Orthorhombic CoVAs2 from first principles

The starting structure is that of CoAs (Pnma), with half of the Co replaced by V in one ordered arrangement.

Method
We optimised the atoms and lattice with plane-wave PBEsol in VASP, keeping the symmetry. We then ran r2SCAN (VASP) and PBE (Quantum ESPRESSO) on the result. For comparison we relaxed it with the machine-learned potential MACE-MPA-0.

Computing times, on virtual CPUs of a shared server
Method | k-points | One run
PBEsol (VASP) | 11×7×6 | not given
PBE (Quantum ESPRESSO) | 11×7×6 | 3.2 min on 16 CPUs
r2SCAN (VASP) | 11×7×6 | not given
MACE-MPA-0 | n/a | under 1 s on 1 CPU
One run is the wall time to compute the 8-atom cell from scratch, at fixed geometry with those k-points, plus any analysis of its bands, orbitals and charges, which differs between methods.

The density of states is a broadened average over interpolated bands, and can be 20% or more from the value at the Fermi level itself. Bulk CoVAs2 was computed with parallel spins. At its relaxed geometry under PBEsol, one antiparallel start ends about 50 meV per magnetic atom higher, and no other order was tried.

Structure
The crystal is orthorhombic (Pmn21). Its primitive cell in POSCAR format:
CoVAs2
1.0
3.3954 0 0
0 5.4699 0
0 0 6.0828
V Co As
2 2 4
Direct
0 0.7629 0.8032
0.5 0.2371 0.3032
0 0.2509 0.6923
0.5 0.7491 0.1923
0 0.9302 0.4208
0.5 0.0698 0.9208
0.5 0.5385 0.5837
0 0.4615 0.0837

Properties
Property | Method and value
Formation energy (eV/atom) | PBEsol gives −0.394, MACE-MPA-0 gives −0.342
Spin moment per atom (μB) | PBEsol gives 0.42, r2SCAN gives 0.52, PBE gives 0.44
Volume per atom (Å³) | PBEsol gives 14.12, MACE-MPA-0 gives 14.67
Bulk modulus (GPa) | MACE-MPA-0 gives 129
Density of states at E_F (states/eV per atom) | PBEsol gives 0.63, r2SCAN gives 0.15, PBE gives 0.55

It has no band gap in PBEsol, and the states at the Fermi level are mainly V d and Co d. All-electron LDA (VWN) in the program FLEUR disagrees on the density of states at E_F, giving 0.83 states/eV per atom.

Stability
At 0 K, MACE-MPA-0 finds no imaginary vibration in a supercell of 16 atoms.